Relaxed structures: SrNiSi2

In SrNiSi2, a fraction x of the Sr atoms was replaced by Ca. Every composition used one cell of 12 atoms with 3 of these sites, and the atoms and the lattice relaxed.

SrNiSi2 (C2/m), relaxed in r2SCAN (our DFT code):
{"group": "C2/m", "cell": {"a": 6.776, "b": 3.908, "c": 6.15, "beta": 111.55}, "sites": [["Ni", "2d", 0, 0.5, 0.5], ["Si", "4i", 0.2041, 0, 0.6119], ["Sr", "2a", 0, 0, 0]]}

SrNiSi2 (C2/m), relaxed in PBEsol (our DFT code):
{"group": "C2/m", "cell": {"a": 6.74, "b": 3.894, "c": 6.073, "beta": 111.78}, "sites": [["Ni", "2d", 0, 0.5, 0.5], ["Si", "4i", 0.205, 0, 0.6152], ["Sr", "2a", 0, 0, 0]]}

SrNiSi2 (C2/m), relaxed in r2SCAN+rVV10 (our DFT code):
{"group": "C2/m", "cell": {"a": 6.759, "b": 3.902, "c": 6.119, "beta": 111.64}, "sites": [["Ni", "2d", 0, 0.5, 0.5], ["Si", "4i", 0.2042, 0, 0.6125], ["Sr", "2a", 0, 0, 0]]}

SrNiSi2 (C2/m), relaxed in HSE06 (our DFT code):
{"group": "C2/m", "cell": {"a": 6.769, "b": 3.907, "c": 6.161, "beta": 111.51}, "sites": [["Ni", "2d", 0, 0.5, 0.5], ["Si", "4i", 0.2039, 0, 0.6118], ["Sr", "2a", 0, 0, 0]]}

Sr2CaNi3Si6 (C2/m), relaxed in PBEsol (our DFT code):
{"group": "C2/m", "cell": {"a": 6.715, "b": 11.633, "c": 5.98, "beta": 112.03}, "sites": [["Ca", "2a", 0, 0, 0], ["Ni", "2d", 0, 0.5, 0.5], ["Ni", "4h", 0, 0.1676, 0.5], ["Si", "4i", 0.2032, 0, 0.6193], ["Si", "8j", 0.2074, 0.3349, 0.6178], ["Sr", "4g", 0, 0.3334, 0]]}

Sr2CaNi3Si6 (C2/m), relaxed in MS-PBEl (VASP):
{"group": "C2/m", "cell": {"a": 6.754, "b": 11.715, "c": 6.122, "beta": 111.71}, "sites": [["Ca", "2a", 0, 0, 0], ["Ni", "2d", 0, 0.5, 0.5], ["Ni", "4h", 0, 0.1675, 0.5], ["Si", "4i", 0.2024, 0, 0.6173], ["Si", "8j", 0.2067, 0.3349, 0.6156], ["Sr", "4g", 0, 0.3334, 0]]}

Sr2CaNi3Si6 (C2/m), relaxed in r2SCAN+rVV10 (our DFT code):
{"group": "C2/m", "cell": {"a": 6.728, "b": 11.656, "c": 6.026, "beta": 111.9}, "sites": [["Ca", "2a", 0, 0, 0], ["Ni", "2d", 0, 0.5, 0.5], ["Ni", "4h", 0, 0.1677, 0.5], ["Si", "4i", 0.2021, 0, 0.6167], ["Si", "8j", 0.2066, 0.335, 0.615], ["Sr", "4g", 0, 0.3333, 0]]}

Sr2CaNi3Si6 (C2/m), relaxed in HSE06 (our DFT code):
{"group": "C2/m", "cell": {"a": 6.738, "b": 11.668, "c": 6.074, "beta": 111.72}, "sites": [["Ca", "2a", 0, 0, 0], ["Ni", "2d", 0, 0.5, 0.5], ["Ni", "4h", 0, 0.1676, 0.5], ["Si", "4i", 0.202, 0, 0.616], ["Si", "8j", 0.2062, 0.3349, 0.614], ["Sr", "4g", 0, 0.3334, 0]]}

SrCa2Ni3Si6 (C2/m), relaxed in PBEsol (our DFT code):
{"group": "C2/m", "cell": {"a": 6.688, "b": 11.591, "c": 5.874, "beta": 112.38}, "sites": [["Ca", "4g", 0, 0.3332, 0], ["Ni", "2d", 0, 0.5, 0.5], ["Ni", "4h", 0, 0.1658, 0.5], ["Si", "4i", 0.2101, 0, 0.6212], ["Si", "8j", 0.2056, 0.3318, 0.6219], ["Sr", "2a", 0, 0, 0]]}

SrCa2Ni3Si6 (C2/m), relaxed in r2SCAN+rVV10 (our DFT code):
{"group": "C2/m", "cell": {"a": 6.701, "b": 11.609, "c": 5.92, "beta": 112.22}, "sites": [["Ca", "4g", 0, 0.3333, 0], ["Ni", "2d", 0, 0.5, 0.5], ["Ni", "4h", 0, 0.1657, 0.5], ["Si", "4i", 0.2094, 0, 0.6184], ["Si", "8j", 0.2046, 0.3317, 0.6191], ["Sr", "2a", 0, 0, 0]]}

CaNiSi2 (C2/m), relaxed in r2SCAN (our DFT code):
{"group": "C2/m", "cell": {"a": 6.678, "b": 3.865, "c": 5.832, "beta": 112.58}, "sites": [["Ca", "2a", 0, 0, 0], ["Ni", "2d", 0, 0.5, 0.5], ["Si", "4i", 0.2069, 0, 0.6217]]}

CaNiSi2 (C2/m), relaxed in PBEsol (our DFT code):
{"group": "C2/m", "cell": {"a": 6.66, "b": 3.853, "c": 5.754, "beta": 112.82}, "sites": [["Ca", "2a", 0, 0, 0], ["Ni", "2d", 0, 0.5, 0.5], ["Si", "4i", 0.2082, 0, 0.6253]]}

CaNiSi2 (C2/m), relaxed in r2SCAN+rVV10 (our DFT code):
{"group": "C2/m", "cell": {"a": 6.667, "b": 3.859, "c": 5.801, "beta": 112.67}, "sites": [["Ca", "2a", 0, 0, 0], ["Ni", "2d", 0, 0.5, 0.5], ["Si", "4i", 0.2071, 0, 0.6223]]}

CaNiSi2 (C2/m), relaxed in HSE06 (our DFT code):
{"group": "C2/m", "cell": {"a": 6.677, "b": 3.861, "c": 5.861, "beta": 112.43}, "sites": [["Ca", "2a", 0, 0, 0], ["Ni", "2d", 0, 0.5, 0.5], ["Si", "4i", 0.2068, 0, 0.621]]}
